Relaxed structures: Ge2Sb2SeSTe3

Hydrostatic pressure was applied to Ge2Sb2SeSTe3. The atoms and the lattice relaxed at each pressure.

Ge2Sb2SeSTe3 (Cm), unstable to distortion according to a learned potential, relaxed in r2SCAN (VASP):
{"group": "Cm", "cell": {"a": 13.45, "b": 5.867, "c": 9.595, "beta": 134.2}, "sites": [["Ge", "2a", 0.04, 0.5, 0.0486], ["Ge", "2a", 0.2802, 0, 0.215], ["S", "2a", 0.362, 0, 0.5437], ["Sb", "2a", 0.124, 0, 0.4303], ["Sb", "2a", 0.4122, 0.5, 0.5903], ["Se", "2a", 0.2961, 0.5, 0.213], ["Te", "2a", 0.0902, 0.5, 0.3797], ["Te", "2a", 0.1991, 0, 0.7927], ["Te", "2a", 0.4961, 0.5, 0.9867]]}

Ge2Sb2SeSTe3 (Cm), at 2 GPa, relaxed in r2SCAN (VASP):
{"group": "Cm", "cell": {"a": 13.085, "b": 5.79, "c": 9.304, "beta": 134.29}, "sites": [["Ge", "2a", 0.0321, 0.5, 0.0379], ["Ge", "2a", 0.2808, 0, 0.2071], ["S", "2a", 0.371, 0, 0.5537], ["Sb", "2a", 0.1247, 0, 0.4313], ["Sb", "2a", 0.4118, 0.5, 0.5911], ["Se", "2a", 0.294, 0.5, 0.2002], ["Te", "2a", 0.0898, 0.5, 0.3859], ["Te", "2a", 0.2081, 0, 0.8097], ["Te", "2a", 0.4877, 0.5, 0.983]]}

Ge2Sb2SeSTe3 (Cm), at 2 GPa, relaxed in PBEsol (GPAW):
{"group": "Cm", "cell": {"a": 12.851, "b": 5.721, "c": 9.12, "beta": 134.63}, "sites": [["Ge", "2a", 0.024, 0.5, 0.0216], ["Ge", "2a", 0.2828, 0, 0.207], ["S", "2a", 0.3794, 0, 0.5686], ["Sb", "2a", 0.1224, 0, 0.4299], ["Sb", "2a", 0.4092, 0.5, 0.5887], ["Se", "2a", 0.2964, 0.5, 0.1953], ["Te", "2a", 0.0889, 0.5, 0.3854], ["Te", "2a", 0.2147, 0, 0.8224], ["Te", "2a", 0.4822, 0.5, 0.9811]]}

Ge2Sb2SeSTe3 (Cm), at 4 GPa, relaxed in r2SCAN (VASP):
{"group": "Cm", "cell": {"a": 12.872, "b": 5.73, "c": 9.139, "beta": 134.38}, "sites": [["Ge", "2a", 0.028, 0.5, 0.0313], ["Ge", "2a", 0.2818, 0, 0.2048], ["S", "2a", 0.3772, 0, 0.5624], ["Sb", "2a", 0.1244, 0, 0.4302], ["Sb", "2a", 0.4106, 0.5, 0.5901], ["Se", "2a", 0.2933, 0.5, 0.1937], ["Te", "2a", 0.0896, 0.5, 0.3894], ["Te", "2a", 0.2115, 0, 0.8168], ["Te", "2a", 0.4836, 0.5, 0.9814]]}

Ge2Sb2SeSTe3 (Cm), at 4 GPa, relaxed in PBEsol (GPAW):
{"group": "Cm", "cell": {"a": 12.666, "b": 5.668, "c": 8.971, "beta": 134.61}, "sites": [["Ge", "2a", 0.0219, 0.5, 0.0167], ["Ge", "2a", 0.2826, 0, 0.2061], ["S", "2a", 0.3859, 0, 0.577], ["Sb", "2a", 0.1234, 0, 0.4294], ["Sb", "2a", 0.4078, 0.5, 0.5867], ["Se", "2a", 0.295, 0.5, 0.1884], ["Te", "2a", 0.0894, 0.5, 0.3906], ["Te", "2a", 0.2162, 0, 0.8264], ["Te", "2a", 0.4778, 0.5, 0.9787]]}

Ge2Sb2SeSTe3 (Cm), at 8 GPa, relaxed in r2SCAN (VASP):
{"group": "Cm", "cell": {"a": 12.574, "b": 5.638, "c": 8.904, "beta": 134.53}, "sites": [["Ge", "2a", 0.023, 0.5, 0.0222], ["Ge", "2a", 0.2828, 0, 0.2041], ["S", "2a", 0.3869, 0, 0.5758], ["Sb", "2a", 0.1243, 0, 0.4283], ["Sb", "2a", 0.4081, 0.5, 0.5866], ["Se", "2a", 0.292, 0.5, 0.1841], ["Te", "2a", 0.0904, 0.5, 0.3966], ["Te", "2a", 0.2147, 0, 0.824], ["Te", "2a", 0.4779, 0.5, 0.9783]]}

Ge2Sb2SeSTe3 (Cm), at 8 GPa, relaxed in PBEsol (GPAW):
{"group": "Cm", "cell": {"a": 12.401, "b": 5.582, "c": 8.773, "beta": 134.77}, "sites": [["Ge", "2a", 0.0197, 0.5, 0.0116], ["Ge", "2a", 0.282, 0, 0.2062], ["S", "2a", 0.3954, 0, 0.5887], ["Sb", "2a", 0.124, 0, 0.4276], ["Sb", "2a", 0.4058, 0.5, 0.5828], ["Se", "2a", 0.2937, 0.5, 0.1789], ["Te", "2a", 0.0902, 0.5, 0.3989], ["Te", "2a", 0.2182, 0, 0.831], ["Te", "2a", 0.4709, 0.5, 0.9742]]}
